Relaxed structures: BaIrSnGe

In BaIrSnGe, one Ir atom in 8 was replaced by Rh, Pd or Pt. All runs used one cell of 32 atoms, in which the atoms and the lattice relaxed.

BaIrSnGe (P4/nmm), relaxed in HSE06:
{"group": "P4/nmm", "origin": 2, "cell": {"a": 4.214, "c": 12.118}, "sites": [["Ba", "2c", 0.25, 0.25, 0.243], ["Ge", "2c", 0.25, 0.25, 0.8957], ["Ir", "2a", 0.25, 0.75, 0], ["Sn", "2b", 0.25, 0.75, 0.5]]}

Rh substituting for Ir in BaIrSnGe (P4/nmm), 1 in 8, relaxed in r2SCAN:
{"group": "I-4m2", "cell": {"a": 8.447, "c": 24.273}, "sites": [["Ba", "8i", 0, 0.2498, 0.3783], ["Ba", "8i", 0, 0.25, 0.8783], ["Ge", "8i", 0, 0.2501, 0.5526], ["Ge", "8i", 0, 0.2501, 0.052], ["Ir", "2b", 0, 0, 0.5], ["Ir", "4f", 0, 0.5, 0.0001], ["Ir", "8g", 0.25, 0.25, 0.5], ["Rh", "2a", 0, 0, 0], ["Sn", "2c", 0, 0.5, 0.25], ["Sn", "2d", 0, 0.5, 0.75], ["Sn", "4e", 0, 0, 0.2498], ["Sn", "8h", 0.25, 0.25, 0.75]]}

Rh substituting for Ir in BaIrSnGe (P4/nmm), 1 in 8, relaxed in PBEsol:
{"group": "I-4m2", "cell": {"a": 8.383, "c": 23.803}, "sites": [["Ba", "8i", 0, 0.2498, 0.8788], ["Ba", "8i", 0, 0.25, 0.3789], ["Ge", "8i", 0, 0.2497, 0.0538], ["Ge", "8i", 0, 0.2501, 0.5544], ["Ir", "2b", 0, 0, 0.5], ["Ir", "4f", 0, 0.5, 0.0001], ["Ir", "8g", 0.2499, 0.2499, 0.5], ["Rh", "2a", 0, 0, 0], ["Sn", "2c", 0, 0.5, 0.25], ["Sn", "2d", 0, 0.5, 0.75], ["Sn", "4e", 0, 0, 0.2501], ["Sn", "8h", 0.25, 0.25, 0.25]]}

Rh substituting for Ir in BaIrSnGe (P4/nmm), 1 in 8, relaxed in r2SCAN+D3(BJ):
{"group": "I-4m2", "cell": {"a": 8.405, "c": 24.08}, "sites": [["Ba", "8i", 0, 0.2498, 0.878], ["Ba", "8i", 0, 0.2499, 0.378], ["Ge", "8i", 0, 0.25, 0.0527], ["Ge", "8i", 0, 0.2501, 0.5533], ["Ir", "2b", 0, 0, 0.5], ["Ir", "4f", 0, 0.5, 0.0001], ["Ir", "8g", 0.25, 0.25, 0], ["Rh", "2a", 0, 0, 0], ["Sn", "2c", 0, 0.5, 0.25], ["Sn", "2d", 0, 0.5, 0.75], ["Sn", "4e", 0, 0, 0.2499], ["Sn", "8h", 0.25, 0.25, 0.75]]}

Rh substituting for Ir in BaIrSnGe (P4/nmm), 1 in 8, relaxed in HSE06:
{"group": "I-4m2", "cell": {"a": 8.429, "c": 24.237}, "sites": [["Ba", "8i", 0, 0.2498, 0.8784], ["Ba", "8i", 0, 0.2499, 0.3784], ["Ge", "8i", 0, 0.25, 0.5523], ["Ge", "8i", 0, 0.2501, 0.0515], ["Ir", "2b", 0, 0, 0.5], ["Ir", "4f", 0, 0.5, 0.5], ["Ir", "8g", 0.2499, 0.2499, 0.5], ["Rh", "2a", 0, 0, 0], ["Sn", "2c", 0, 0.5, 0.25], ["Sn", "2d", 0, 0.5, 0.75], ["Sn", "4e", 0, 0, 0.25], ["Sn", "8h", 0.25, 0.25, 0.25]]}

Pd substituting for Ir in BaIrSnGe (P4/nmm), 1 in 8, relaxed in r2SCAN:
{"group": "I-4m2", "cell": {"a": 8.431, "c": 24.346}, "sites": [["Ba", "8i", 0, 0.2476, 0.3767], ["Ba", "8i", 0, 0.2503, 0.8771], ["Ge", "8i", 0, 0.2504, 0.5529], ["Ge", "8i", 0, 0.2554, 0.0531], ["Ir", "2b", 0, 0, 0.5], ["Ir", "4f", 0, 0.5, 0.0001], ["Ir", "8g", 0.2493, 0.2493, 0], ["Pd", "2a", 0, 0, 0], ["Sn", "2c", 0, 0.5, 0.25], ["Sn", "2d", 0, 0.5, 0.75], ["Sn", "4e", 0, 0, 0.2492], ["Sn", "8h", 0.2499, 0.2501, 0.75]]}

Pd substituting for Ir in BaIrSnGe (P4/nmm), 1 in 8, relaxed in PBEsol:
{"group": "I-4m2", "cell": {"a": 8.364, "c": 23.896}, "sites": [["Ba", "8i", 0, 0.2473, 0.3774], ["Ba", "8i", 0, 0.2504, 0.8777], ["Ge", "8i", 0, 0.2507, 0.5546], ["Ge", "8i", 0, 0.2544, 0.055], ["Ir", "2b", 0, 0, 0.5], ["Ir", "4f", 0, 0.5, 0.0003], ["Ir", "8g", 0.2492, 0.2492, 0], ["Pd", "2a", 0, 0, 0], ["Sn", "2c", 0, 0.5, 0.25], ["Sn", "2d", 0, 0.5, 0.75], ["Sn", "4e", 0, 0, 0.2493], ["Sn", "8h", 0.2499, 0.2501, 0.75]]}

Pd substituting for Ir in BaIrSnGe (P4/nmm), 1 in 8, relaxed in r2SCAN+D3(BJ):
{"group": "I-4m2", "cell": {"a": 8.389, "c": 24.167}, "sites": [["Ba", "8i", 0, 0.2475, 0.3765], ["Ba", "8i", 0, 0.2503, 0.877], ["Ge", "8i", 0, 0.2505, 0.5536], ["Ge", "8i", 0, 0.2552, 0.0538], ["Ir", "2b", 0, 0, 0.5], ["Ir", "4f", 0, 0.5, 0.0002], ["Ir", "8g", 0.2492, 0.2492, 0], ["Pd", "2a", 0, 0, 0], ["Sn", "2c", 0, 0.5, 0.25], ["Sn", "2d", 0, 0.5, 0.75], ["Sn", "4e", 0, 0, 0.2492], ["Sn", "8h", 0.2499, 0.2501, 0.75]]}

Pd substituting for Ir in BaIrSnGe (P4/nmm), 1 in 8, relaxed in HSE06:
{"group": "I-4m2", "cell": {"a": 8.409, "c": 24.342}, "sites": [["Ba", "8i", 0, 0.2474, 0.3767], ["Ba", "8i", 0, 0.2505, 0.877], ["Ge", "8i", 0, 0.2504, 0.5527], ["Ge", "8i", 0, 0.2559, 0.0528], ["Ir", "2b", 0, 0, 0.5], ["Ir", "4f", 0, 0.5, 0.5001], ["Ir", "8g", 0.2493, 0.2493, 0], ["Pd", "2a", 0, 0, 0], ["Sn", "2c", 0, 0.5, 0.25], ["Sn", "2d", 0, 0.5, 0.75], ["Sn", "4e", 0, 0, 0.2491], ["Sn", "8h", 0.2499, 0.2501, 0.75]]}

Pt substituting for Ir in BaIrSnGe (P4/nmm), 1 in 8, relaxed in r2SCAN:
{"group": "I-4m2", "cell": {"a": 8.427, "c": 24.34}, "sites": [["Ba", "8i", 0, 0.2476, 0.3767], ["Ba", "8i", 0, 0.2502, 0.8772], ["Ge", "8i", 0, 0.2504, 0.5528], ["Ge", "8i", 0, 0.2549, 0.0535], ["Ir", "2b", 0, 0, 0.5], ["Ir", "4f", 0, 0.5, 0.0001], ["Ir", "8g", 0.2492, 0.2492, 0], ["Pt", "2a", 0, 0, 0], ["Sn", "2c", 0, 0.5, 0.25], ["Sn", "2d", 0, 0.5, 0.75], ["Sn", "4e", 0, 0, 0.2493], ["Sn", "8h", 0.2499, 0.2501, 0.75]]}

Pt substituting for Ir in BaIrSnGe (P4/nmm), 1 in 8, relaxed in PBEsol:
{"group": "I-4m2", "cell": {"a": 8.362, "c": 23.89}, "sites": [["Ba", "8i", 0, 0.2474, 0.3774], ["Ba", "8i", 0, 0.2503, 0.8778], ["Ge", "8i", 0, 0.2506, 0.5545], ["Ge", "8i", 0, 0.2544, 0.0554], ["Ir", "2b", 0, 0, 0.5], ["Ir", "4f", 0, 0.5, 0.0002], ["Ir", "8g", 0.2492, 0.2492, 0], ["Pt", "2a", 0, 0, 0], ["Sn", "2c", 0, 0.5, 0.25], ["Sn", "2d", 0, 0.5, 0.75], ["Sn", "4e", 0, 0, 0.2494], ["Sn", "8h", 0.2499, 0.2501, 0.75]]}

Pt substituting for Ir in BaIrSnGe (P4/nmm), 1 in 8, relaxed in r2SCAN+D3(BJ):
{"group": "I-4m2", "cell": {"a": 8.386, "c": 24.16}, "sites": [["Ba", "8i", 0, 0.2476, 0.3766], ["Ba", "8i", 0, 0.2502, 0.8771], ["Ge", "8i", 0, 0.2505, 0.5535], ["Ge", "8i", 0, 0.2548, 0.0542], ["Ir", "2b", 0, 0, 0.5], ["Ir", "4f", 0, 0.5, 0.0001], ["Ir", "8g", 0.2492, 0.2492, 0], ["Pt", "2a", 0, 0, 0], ["Sn", "2c", 0, 0.5, 0.25], ["Sn", "2d", 0, 0.5, 0.75], ["Sn", "4e", 0, 0, 0.2492], ["Sn", "8h", 0.2499, 0.2501, 0.75]]}

Pt substituting for Ir in BaIrSnGe (P4/nmm), 1 in 8, relaxed in HSE06:
{"group": "I-4m2", "cell": {"a": 8.405, "c": 24.334}, "sites": [["Ba", "8i", 0, 0.2475, 0.3767], ["Ba", "8i", 0, 0.2504, 0.8772], ["Ge", "8i", 0, 0.2504, 0.5525], ["Ge", "8i", 0, 0.2552, 0.0533], ["Ir", "2b", 0, 0, 0.5], ["Ir", "4f", 0, 0.5, 0], ["Ir", "8g", 0.2491, 0.2491, 0], ["Pt", "2a", 0, 0, 0], ["Sn", "2c", 0, 0.5, 0.25], ["Sn", "2d", 0, 0.5, 0.75], ["Sn", "4e", 0, 0, 0.2491], ["Sn", "8h", 0.2498, 0.2502, 0.75]]}
